Cubic Be2Ti3FeC from first principles

The starting structure is that of Ti3NiAl2C (Fd-3m), with Ni replaced by Fe, and Al replaced by Be.

VASP relaxed the atoms and the lattice in PBE, with PBE PAW potentials (Be, C, Ti_pv, Fe_pv), a 520 eV cutoff, Gaussian smearing of 0.1 eV and 4×4×4 k-points along the computed cell's own vectors. The spins are collinear and spin–orbit coupling is left out, so no moment has an orbital part. An atom's moment is the part within a sphere round it, so the atoms' moments needn't add up to the cell's. In a test, such moments on V to Ni lay typically 0.2 to 0.4 μB from measured ordered moments. In a test, a search of spin orders like the one below ended with antiparallel spins for three in four known antiferromagnets, and with parallel ones for seven in eight ferromagnets.

Computing times, on virtual CPUs of a shared server
Method | k-points | Work | Runs | Total CPU time
PBE (VASP) | 4×4×4 | 1 cell of 28 atoms, relaxed | 4 | 7.4 h
A total includes any relaxation, mostly from another method's geometry, and further runs for band edges, spin states, other properties or references, whose cells and meshes can differ.

The PBE formation energy is against the pure elements, each relaxed by the same method, and has no fitted corrections. In a test on known compounds, such values lay typically 0.05 eV per atom from measured enthalpies, and over 0.18 in one case of ten. It doesn't show whether the crystal is stable against other compounds.

The crystal is cubic, Fd-3m (No. 227, origin choice 1), with a = 10.949 Å. These and the sites are of the conventional cell, and the computed one has 28 atoms.

Element | Site | Position | Spin moment in PBE (μB)
Be | 32e | 0.1760, 0.1760, 0.3240 | −0.01
C | 16d | 0.1250, 0.1250, 0.6250 | 0.00
Ti | 48f | 0, 0, 0.2960 | −0.09
Fe | 16c | 0.1250, 0.1250, 0.1250 | 0.59

Net spin moment of the 28-atom cell: PBE gives 0.98 μB
Formation energy: PBE gives −0.394 eV/atom
Volume: PBE gives 11.72 Å³ per atom

In PBE the state given has parallel spins, and no gap or one of under 0.1 eV. Its spins started with sizes of 3 μB on Fe. The crystal was first relaxed from a start with parallel spins, and two other patterns of signs were then tried at that geometry. The first state is the one given. The nearest other had antiparallel spins that don't cancel, with a net moment of 0.39 μB for this cell, and lay 5 meV per atom of Fe above it. So small a difference leaves the true order open. The relaxation kept the symmetry of the atoms and their starting spins. Any distortions of under 0.02 Å were then averaged out.